Crystal record: TiNb2RuN4 (P-3m1)

TiNb2RuN4 was derived from TiMo2RuN4 (P-3m1; itself made from MoN by substitution) by replacing Mo by Nb.

The geometry is from r2SCAN (our DFT code, 500 eV cutoff) under symmetry constraints. Values from PBEsol (our DFT code) follow a separate relaxation.

Computing times, on virtual CPUs of a shared Intel Xeon server
Method | k-points | One run
r2SCAN (our DFT code) | 15×15×4 | 58 s on 1 CPU
PBEsol (our DFT code) | 15×15×4 | 57 s on 1 CPU
r2SCAN-L (VASP) | 15×15×4 | not given
r2SCAN+SOC (our DFT code) | 15×15×4 | 3.1 min on 1 CPU
HSE06 (our DFT code) | 12×12×3 | 56 s on 4 CPUs
One run is the wall time to compute the 8-atom cell from scratch, at fixed geometry with those k-points, plus any analysis of its bands, orbitals and charges, which differs between methods.

The resistivity is only the part that phonons cause in a perfect, ordered crystal, by the Boltzmann equation with harmonic phonons and no thermal expansion. In tests, half of 74 compounds measured 1.1 to 2 times r2SCAN's value, or 1.2 to 2.1 times PBEsol's, in part from their defects. A quarter measured more, carbides often several times as much, and a few about a third less than was computed. With a mean free path under about 3 nm a real metal's resistivity begins to saturate. That is left out, and may be why PBEsol puts titanium's and vanadium's about 25% high. The mean over directions is the inverse of the mean conductivity, and is near a polycrystal's value.

Property | Method and value
Formation energy (eV/atom) | r2SCAN gives −0.922, PBEsol gives −0.928
Volume per atom (Å³) | r2SCAN gives 10.35, PBEsol gives 10.14
Resistivity from phonons at 300 K (mean over directions), in μΩ cm | PBEsol gives 93.3
Bulk modulus (GPa) | PBEsol gives 320

It has no band gap in r2SCAN, and the states at the Fermi level are mainly Ru d and Ti d. It has none in HSE06 either.

At 0 K, r2SCAN finds an imaginary vibration in a supercell of 400 atoms, which may only come from too few k-points, though PBEsol finds no imaginary vibration in a supercell of 400 atoms.

data_TiNb2RuN4
_symmetry_space_group_name_H-M 'P-3m1'
_symmetry_Int_Tables_number 164
_cell_length_a 2.952
_cell_length_b 2.952
_cell_length_c 10.968
_cell_angle_alpha 90
_cell_angle_beta 90
_cell_angle_gamma 120
loop_
_atom_site_label
_atom_site_fract_x
_atom_site_fract_y
_atom_site_fract_z
N1 0.3333 0.6667 0.3791
N2 0.3333 0.6667 0.1249
Ti1 0 0 0.5
Nb1 0 0 0.2485
Ru1 0 0 0